Relaxed structures: MgZn3O4

In strained MgZn3O4, one O atom in 16 (site 1 of 4) was replaced by N or F. All runs used one cell of 32 atoms, in which the atoms and the lattice normal to the strained plane relaxed.

MgZn3O4 (Cm), under -2.4% of biaxial strain in the (11-20) plane, relaxed in PBEsol:
{"group": "Cm", "cell": {"a": 5.488, "b": 3.338, "c": 10.1, "beta": 90.0}, "sites": [["Mg", "2a", 0.3304, 0, 0.5046], ["O", "2a", 0.1723, 0.5, 0.5565], ["O", "2a", 0.1732, 0.5, 0.0571], ["O", "2a", 0.3266, 0, 0.3093], ["O", "2a", 0.3274, 0, 0.8065], ["Zn", "2a", 0.1693, 0.5, 0.2524], ["Zn", "2a", 0.1703, 0.5, 0.751], ["Zn", "2a", 0.3304, 0, 0.002]]}

N substituting for O (site 1 of 4) in MgZn3O4 (Cm), under -2.4% of biaxial strain in the (11-20) plane, 1 in 16, spin-polarized, relaxed in PBEsol:
32
Lattice="0 5.4878 3.3572 0 5.4878 -3.3572 -10.1002 0 3.3572" pbc="T T T"
Zn -2.543 4.443 -1.679
O -1.993 6.347 -1.679
Zn -0.009 6.379 -1.679
Zn -2.526 1.782 0.013
O -1.915 3.653 0.022
O -4.486 7.322 -0.013
Zn -2.526 7.27 -0.013
O -1.915 9.141 -0.022
Mg -4.997 3.715 0.051
Mg -5.068 0.988 1.679
O -9.517 4.508 1.679
Zn -2.495 4.544 1.679
Zn -7.549 4.577 1.679
O -4.455 4.597 1.679
O -1.955 6.435 1.679
O -6.97 6.455 1.679
Mg -4.988 6.473 1.679
N -4.455 10.06 1.679
Mg -4.997 3.715 3.306
O -9.542 7.252 3.339
Zn -7.568 7.316 3.339
Zn -10.051 9.151 3.343
O -9.542 1.764 3.375
Zn -7.568 1.828 3.375
Zn -10.051 3.663 3.371
O -6.981 3.706 3.35
O -4.486 7.322 3.371
O -6.981 9.194 3.364
O -9.49 4.533 5.036
Zn -7.506 4.579 5.036
Zn -10.076 6.412 5.036
O -7.034 6.487 5.036

F substituting for O (site 1 of 4) in MgZn3O4 (Cm), under -2.4% of biaxial strain in the (11-20) plane, 1 in 16, relaxed in PBEsol:
32
Lattice="0 5.4878 3.3842 0 5.4878 -3.3842 -10.1002 0 3.3842" pbc="T T T"
Zn -2.105 4.539 -1.692
O -2.002 6.453 -1.692
Zn -2.503 1.789 -0.016
O -2.001 3.687 0.011
O -4.493 7.271 0.014
Zn -2.503 7.277 0.016
O -2.001 9.174 -0.011
Mg -5.023 3.645 0.067
Mg -4.998 1.001 1.692
O -9.609 4.535 1.692
O -4.481 4.542 1.692
Zn -7.607 4.555 1.692
Zn -2.496 4.567 1.692
O -7.004 6.436 1.692
Mg -5.04 6.412 1.692
O -1.961 6.443 1.692
Zn -10.061 6.469 1.692
F -4.562 10.019 1.692
Mg -5.023 3.645 3.318
O -9.524 1.79 3.38
Zn -7.55 1.808 3.381
Zn -10.069 3.665 3.416
O -6.971 3.713 3.386
O -9.524 7.278 3.388
Zn -7.55 7.296 3.388
O -4.493 7.271 3.371
Zn -10.069 9.153 3.353
O -6.971 9.201 3.382
O -9.54 4.543 5.076
Zn -7.577 4.56 5.076
Zn -10.078 6.437 5.076
O -6.946 6.436 5.076
